Relaxed structures: Ti2Ir2Co2ZnGa

In Ti2Ir2Co2ZnGa, one Zn atom in 4 was replaced by Li or Al. All runs used one cell of 32 atoms, in which the atoms and the lattice relaxed.

Li substituting for Zn in Ti2Ir2Co2ZnGa (P-4m2), 1 in 4, spin-polarized, relaxed in r2SCAN:
{"group": "I-4m2", "cell": {"a": 8.459, "c": 11.9}, "sites": [["Co", "8i", 0, 0.2486, 0.1239], ["Co", "8i", 0, 0.25, 0.6247], ["Ga", "8h", 0.2497, 0.2503, 0.75], ["Ir", "8i", 0, 0.2477, 0.8752], ["Ir", "8i", 0, 0.2503, 0.3737], ["Li", "2a", 0, 0, 0], ["Ti", "2c", 0, 0.5, 0.25], ["Ti", "2d", 0, 0.5, 0.75], ["Ti", "4e", 0, 0, 0.2496], ["Ti", "8g", 0.2497, 0.2497, 0], ["Zn", "2b", 0, 0, 0.5], ["Zn", "4f", 0, 0.5, 0.5003]]}

Li substituting for Zn in Ti2Ir2Co2ZnGa (P-4m2), 1 in 4, spin-polarized, relaxed in PBEsol:
{"group": "I-4m2", "cell": {"a": 8.387, "c": 11.81}, "sites": [["Co", "8i", 0, 0.2484, 0.1241], ["Co", "8i", 0, 0.25, 0.6251], ["Ga", "8h", 0.2496, 0.2504, 0.75], ["Ir", "8i", 0, 0.247, 0.8758], ["Ir", "8i", 0, 0.2503, 0.3741], ["Li", "2a", 0, 0, 0], ["Ti", "2c", 0, 0.5, 0.25], ["Ti", "2d", 0, 0.5, 0.75], ["Ti", "4e", 0, 0, 0.2496], ["Ti", "8g", 0.2498, 0.2498, 0], ["Zn", "2b", 0, 0, 0.5], ["Zn", "4f", 0, 0.5, 0.5005]]}

Al substituting for Zn in Ti2Ir2Co2ZnGa (P-4m2), 1 in 4, spin-polarized, relaxed in r2SCAN:
{"group": "I-4m2", "cell": {"a": 8.47, "c": 11.965}, "sites": [["Al", "2a", 0, 0, 0], ["Co", "8i", 0, 0.2488, 0.1239], ["Co", "8i", 0, 0.2514, 0.6253], ["Ga", "8h", 0.2498, 0.2502, 0.75], ["Ir", "8i", 0, 0.2468, 0.8754], ["Ir", "8i", 0, 0.2504, 0.3737], ["Ti", "2c", 0, 0.5, 0.25], ["Ti", "2d", 0, 0.5, 0.75], ["Ti", "4e", 0, 0, 0.2514], ["Ti", "8g", 0.2487, 0.2487, 0.5], ["Zn", "2b", 0, 0, 0.5], ["Zn", "4f", 0, 0.5, 0.5004]]}

Al substituting for Zn in Ti2Ir2Co2ZnGa (P-4m2), 1 in 4, spin-polarized, relaxed in PBEsol:
{"group": "I-4m2", "cell": {"a": 8.407, "c": 11.863}, "sites": [["Al", "2a", 0, 0, 0], ["Co", "8i", 0, 0.2484, 0.1241], ["Co", "8i", 0, 0.2514, 0.6257], ["Ga", "8h", 0.2498, 0.2502, 0.75], ["Ir", "8i", 0, 0.2471, 0.8756], ["Ir", "8i", 0, 0.2506, 0.374], ["Ti", "2c", 0, 0.5, 0.25], ["Ti", "2d", 0, 0.5, 0.75], ["Ti", "4e", 0, 0, 0.2516], ["Ti", "8g", 0.2485, 0.2485, 0.5], ["Zn", "2b", 0, 0, 0.5], ["Zn", "4f", 0, 0.5, 0.5004]]}
